Cubic HfAl7 from first principles

This crystal was derived from HfGa7 (Fm-3m) by replacing Ga by Al.

The geometry is from r2SCAN (our DFT code, 500 eV cutoff) under symmetry constraints. Values from the hybrid HSE06 (our DFT code) and PBEsol (our DFT code) follow a separate relaxation.

Computing times, on virtual CPUs of a shared AMD EPYC server
Method | k-points | One run
r2SCAN (our DFT code) | 8×8×8 | 23 s on 1 CPU
PBEsol (our DFT code) | 8×8×8 | 17 s on 1 CPU
r2SCAN+SOC (our DFT code) | 8×8×8 | 35 s on 1 CPU
OFR2 (VASP) | 8×8×8 | not given
HSE06 (our DFT code) | 7×7×7 | 28 s on 4 CPUs
One run is the wall time to compute the 8-atom cell from scratch, at fixed geometry with those k-points, plus any analysis of its bands, orbitals and charges, which differs between methods.

The resistivity is only the part that phonons cause in a perfect, ordered crystal, by the Boltzmann equation with harmonic phonons and no thermal expansion. In tests, half of 74 compounds measured 1.1 to 2 times r2SCAN's value, or 1.2 to 2.1 times PBEsol's, in part from their defects. A quarter measured more, carbides often several times as much, and a few about a third less than was computed. Spin-orbit coupling is left out, and can matter with Hf: in tests with Ta, W, Re, Ir and Pt, leaving it out put the resistivity 4 to 36% low. HSE06 tends to make a metal's bands too wide and its moments too large, so a GGA is often nearer to measurement.

The crystal is cubic (Fm-3m). Its primitive cell in extended XYZ format, in Å:
8
Lattice="0 4.053 4.053 4.053 0 4.053 4.053 4.053 0" pbc="T T T"
Al 4.053 4.053 4.053
Al 0 2.026 2.026
Al 2.026 4.053 2.026
Al 4.053 2.026 2.026
Al 2.026 0 2.026
Al 2.026 2.026 4.053
Al 2.026 2.026 0
Hf 0 0 0

Formation energy (eV/atom): r2SCAN gives −0.149, HSE06 gives −0.147, PBEsol gives −0.150
Volume per atom (Å³): r2SCAN gives 16.64, HSE06 gives 16.88, PBEsol gives 16.70
Resistivity from phonons at 300 K (mean over directions), in μΩ cm: r2SCAN gives 15.1, PBEsol gives 15.8
Bulk modulus (GPa): HSE06 gives 94, PBEsol gives 94

It has no band gap in r2SCAN, and the states at the Fermi level are mainly Al p, Hf d and Al s. It has none in HSE06 either.

At 0 K, r2SCAN finds no imaginary vibration in a supercell of 64 atoms.